Relaxed structures: TaNb3Mo

In TaNb3Mo, one Ta atom in 6 was replaced by V or Bi. All runs used one cell of 30 atoms, in which the atoms and the lattice relaxed.

TaNb3Mo (P-1), relaxed in PBEsol:
{"group": "P-1", "cell": {"a": 5.392, "b": 5.393, "c": 6.434, "alpha": 72.62, "beta": 72.71, "gamma": 84.63}, "sites": [["Mo", "1a", 0, 0, 0], ["Mo", "1b", 0, 0, 0.5], ["Nb", "2i", 0.1956, 0.3894, 0.104], ["Nb", "2i", 0.1979, 0.3882, 0.6033], ["Nb", "2i", 0.3919, 0.7989, 0.2018], ["Ta", "2i", 0.3888, 0.8027, 0.703]]}

TaNb3Mo (P-1), relaxed in HSE06:
{"group": "P-1", "cell": {"a": 5.442, "b": 5.442, "c": 6.419, "alpha": 72.63, "beta": 73.17, "gamma": 84.69}, "sites": [["Mo", "1a", 0, 0, 0], ["Mo", "1b", 0, 0, 0.5], ["Nb", "2i", 0.1937, 0.3837, 0.106], ["Nb", "2i", 0.1974, 0.3824, 0.6048], ["Nb", "2i", 0.3879, 0.7975, 0.2027], ["Ta", "2i", 0.383, 0.8031, 0.7047]]}

V substituting for Ta in TaNb3Mo (P-1), 1 in 6, relaxed in r2SCAN:
30
Lattice="-4.9345 5.4001 -0.0164 4.0093 3.6485 -5.9068 -2.4221 -7.1576 -5.903" pbc="T T T"
Nb 1.112 -1.025 -10.613
Ta -1.894 0.33 -10.075
Nb 0.154 -3.879 -9.471
Mo -2.885 -2.634 -8.861
Mo -2.384 2.775 -8.877
Nb -0.008 4.041 -8.285
Nb -0.482 -1.374 -8.248
Ta -3.368 -0.183 -7.662
Ta 2.081 -0.188 -7.691
Nb -1.408 -4.211 -7.092
Nb -0.913 1.186 -7.107
Nb -4.322 -2.991 -6.532
Nb -3.849 2.405 -6.503
Nb 1.601 2.403 -6.533
Mo -1.905 -1.771 -5.887
Mo -1.433 3.641 -5.916
Nb -4.951 -0.478 -5.285
Nb 0.479 -0.533 -5.285
Nb 0.982 4.882 -5.298
Nb -2.434 0.706 -4.72
Nb -1.938 6.102 -4.726
V -5.425 2.097 -4.165
Ta 0.017 2.071 -4.157
Nb -3.346 -2.13 -3.577
Nb -2.896 3.246 -3.578
Mo -0.96 -0.911 -2.963
Nb -3.5 5.771 -2.352
Ta -1.449 1.564 -1.755
Nb -4.427 2.928 -1.212
Mo -4.931 5.401 -0.021

V substituting for Ta in TaNb3Mo (P-1), 1 in 6, relaxed in PBEsol:
30
Lattice="-4.8815 5.3475 -0.0092 3.9705 3.6091 -5.8595 -2.4058 -7.1044 -5.8754" pbc="T T T"
Nb 1.098 -1.026 -10.546
Ta -1.876 0.296 -10.004
Nb 0.136 -3.857 -9.41
Mo -2.862 -2.627 -8.807
Mo -2.361 2.734 -8.812
Nb -0.47 -1.379 -8.197
Nb 0.003 3.989 -8.223
Ta -3.338 -0.187 -7.614
Ta 2.056 -0.184 -7.639
Nb -0.907 1.154 -7.055
Nb -1.401 -4.195 -7.047
Nb -4.294 -2.979 -6.49
Nb -3.82 2.369 -6.456
Nb 1.575 2.373 -6.481
Mo -1.889 -1.767 -5.85
Mo -1.417 3.599 -5.871
Nb -4.896 -0.489 -5.255
Nb 0.481 -0.536 -5.253
Nb 0.983 4.833 -5.258
Nb -2.413 0.7 -4.689
Nb -1.914 6.047 -4.688
Ta 0.019 2.036 -4.123
V -5.367 2.051 -4.134
Nb -3.325 -2.119 -3.554
Nb -2.876 3.214 -3.548
Mo -0.953 -0.906 -2.946
Nb -3.451 5.712 -2.33
Ta -1.437 1.558 -1.745
Nb -4.384 2.89 -1.2
Mo -4.878 5.348 -0.013

V substituting for Ta in TaNb3Mo (P-1), 1 in 6, relaxed in HSE06:
30
Lattice="-4.9361 5.4009 -0.0375 4.0068 3.6688 -5.8817 -2.4133 -7.1265 -5.8291" pbc="T T T"
Nb 1.113 -0.985 -10.528
Ta -1.895 0.395 -10.015
Nb 0.175 -3.831 -9.393
Mo -2.878 -2.593 -8.783
Mo -2.387 2.813 -8.826
Nb -0.497 -1.334 -8.176
Nb -0.025 4.075 -8.243
Ta -3.366 -0.157 -7.601
Ta 2.085 -0.172 -7.64
Nb -0.909 1.231 -7.063
Nb -1.395 -4.162 -7.024
Nb -4.297 -2.949 -6.48
Nb -3.834 2.44 -6.461
Nb 1.617 2.431 -6.509
Mo -1.433 3.661 -5.888
Mo -1.897 -1.743 -5.833
Nb 0.962 4.893 -5.272
Nb 0.471 -0.518 -5.239
Nb -4.965 -0.444 -5.233
Nb -2.427 0.711 -4.687
Nb -1.944 6.105 -4.716
V -5.427 2.137 -4.142
Ta 0.021 2.098 -4.143
Nb -2.881 3.253 -3.568
Nb -3.33 -2.106 -3.548
Mo -0.953 -0.91 -2.94
Nb -3.515 5.775 -2.353
Ta -1.445 1.555 -1.736
Nb -4.419 2.941 -1.218
Mo 0.002 0.002 -0.007

Bi substituting for Ta in TaNb3Mo (P-1), 1 in 6, relaxed in r2SCAN:
30
Lattice="-4.9392 5.441 -0.016 4.0212 3.683 -5.9697 -2.4275 -7.2152 -5.9586" pbc="T T T"
Nb 1.046 -1.094 -10.728
Ta -1.881 0.318 -10.177
Nb 0.154 -3.916 -9.553
Mo -2.866 -2.644 -8.951
Mo -2.376 2.767 -8.961
Nb -0.489 -1.397 -8.343
Nb 0.049 4.001 -8.297
Ta -3.395 -0.17 -7.755
Ta 2.049 -0.202 -7.686
Nb -1.417 -4.255 -7.167
Nb -0.896 1.177 -7.172
Nb -3.801 2.451 -6.657
Nb -4.343 -3.049 -6.613
Nb 1.633 2.416 -6.568
Mo -1.997 -1.701 -6.017
Mo -1.41 3.677 -5.984
Mo -0.92 9.11 -5.984
Nb 0.963 4.908 -5.366
Nb -4.969 -0.599 -5.341
Nb 0.473 -0.517 -5.337
Nb -2.437 0.736 -4.775
Nb -1.932 6.165 -4.787
Bi -5.398 2.104 -4.214
Ta 0.031 2.085 -4.2
Nb -3.369 -2.156 -3.597
Nb -2.799 3.349 -3.619
Mo -0.978 -0.783 -2.954
Nb -3.491 5.835 -2.373
Ta -1.451 1.619 -1.763
Nb -4.422 2.957 -1.216

Bi substituting for Ta in TaNb3Mo (P-1), 1 in 6, relaxed in PBEsol:
30
Lattice="-4.8934 5.3789 -0.0168 3.988 3.6458 -5.913 -2.4255 -7.1506 -5.9192" pbc="T T T"
Nb 1.029 -1.083 -10.646
Ta -1.874 0.293 -10.097
Nb 0.128 -3.879 -9.477
Mo -2.855 -2.629 -8.883
Mo -2.361 2.725 -8.891
Nb -0.48 -1.392 -8.281
Nb 0.055 3.951 -8.231
Ta -3.376 -0.168 -7.703
Ta 2.018 -0.195 -7.624
Nb -1.417 -4.227 -7.108
Nb -0.9 1.151 -7.111
Nb -4.328 -3.028 -6.563
Nb -3.783 2.416 -6.6
Nb 1.6 2.383 -6.506
Mo -1.988 -1.692 -5.975
Mo -1.406 3.631 -5.931
Mo -0.907 9.011 -5.93
Nb -4.919 -0.6 -5.311
Nb 0.466 -0.517 -5.291
Nb 0.964 4.854 -5.321
Nb -2.423 0.726 -4.738
Nb -1.916 6.102 -4.75
Ta 0.026 2.05 -4.156
Bi -5.359 2.067 -4.181
Nb -3.357 -2.141 -3.574
Nb -2.793 3.309 -3.585
Mo -0.978 -0.779 -2.929
Nb -3.447 5.767 -2.35
Ta -1.442 1.608 -1.748
Nb -4.392 2.911 -1.211

Bi substituting for Ta in TaNb3Mo (P-1), 1 in 6, relaxed in HSE06:
30
Lattice="-4.9268 5.4364 -0.0191 4.0164 3.6882 -5.9556 -2.4096 -7.195 -5.9157" pbc="T T T"
Nb 1.056 -1.08 -10.673
Ta -1.862 0.353 -10.132
Nb 0.179 -3.893 -9.508
Mo -2.85 -2.625 -8.904
Mo -2.361 2.783 -8.92
Nb -0.493 -1.381 -8.298
Nb 0.043 4.01 -8.258
Ta -3.382 -0.167 -7.708
Ta 2.06 -0.202 -7.653
Nb -1.402 -4.225 -7.134
Nb -0.879 1.197 -7.141
Nb -4.308 -3.029 -6.578
Nb 1.659 2.433 -6.553
Nb -3.77 2.462 -6.633
Mo -1.984 -1.692 -5.979
Mo -1.395 3.684 -5.967
Mo -0.912 9.112 -5.973
Nb -4.968 -0.592 -5.302
Nb 0.468 -0.51 -5.316
Nb 0.954 4.913 -5.345
Nb -2.428 0.733 -4.751
Nb -1.923 6.156 -4.769
Bi -5.371 2.115 -4.198
Ta 0.038 2.105 -4.199
Nb -3.341 -2.143 -3.571
Nb -2.773 3.359 -3.615
Mo -0.968 -0.783 -2.942
Nb -3.495 5.831 -2.367
Ta -1.448 1.611 -1.753
Nb -4.398 2.972 -1.206
